Crystal record: CaMgSn2Al (I-4m2)

CaMgSn2Al was modelled from CaMgGa2Al (I-4m2) by replacing Ga by Sn.

How was it computed?
We optimised the atoms and lattice with plane-wave r2SCAN in VASP, keeping the symmetry. For comparison we relaxed it with PBEsol (VASP), the machine-learned potential MACE-MPA-0 and optPBE-vdW (VASP).

Computing times, on virtual CPUs of a shared Intel Xeon server
Method | k-points | One run
r2SCAN (VASP) | 9×9×9 | not given
r2SCAN (GPAW) | 9×9×9 | 7 min on 8 CPUs
PBEsol (VASP) | 9×9×9 | not given
optPBE-vdW (VASP) | 9×9×9 | not given
HSE06 (VASP) | 8×8×8 | not given
MACE-MPA-0 | n/a | under 1 s on 1 CPU
One run is the wall time to compute the 5-atom cell from scratch, at fixed geometry with those k-points, plus any analysis of its bands, orbitals and charges, which differs between methods. HSE06 (VASP) takes its exact exchange from every second k-point along each axis.

optPBE-vdW is a nonlocal van der Waals functional whose exchange was fitted to molecular dimers. The density of states is a broadened average over interpolated bands, and can be 20% or more from the value at the Fermi level itself.

What does the calculation predict?
Method | Formation energy (eV/atom) | Volume per atom (Å³) | Bulk modulus (GPa) | Density of states at E_F (states/eV per atom)
r2SCAN | −0.295 | 25.84 | n/a | 0.30
PBEsol | −0.292 | 25.32 | n/a | 0.34
MACE-MPA-0 | −0.263 | 26.49 | 38 | n/a
optPBE-vdW | −0.288 | 26.48 | n/a | 0.34

It has no band gap in r2SCAN. It has none in HSE06 either.

What is known of its stability?
At 0 K, MACE-MPA-0 finds it unstable, with imaginary vibration in a supercell of 20 atoms (down to 31i cm⁻¹).

Where are the atoms?
The crystal is tetragonal (I-4m2). Its primitive cell in POSCAR format:
CaMgSn2Al
1.0
0 -4.3995 0
-4.3995 0 0
2.1998 -2.1998 -6.6741
Mg Al Ca Sn
1 1 1 2
Direct
0.25 0.25 0.5
0.75 0.75 0.5
0 0 0
0.3861 0.6139 0.2279
0.6139 0.3861 0.7721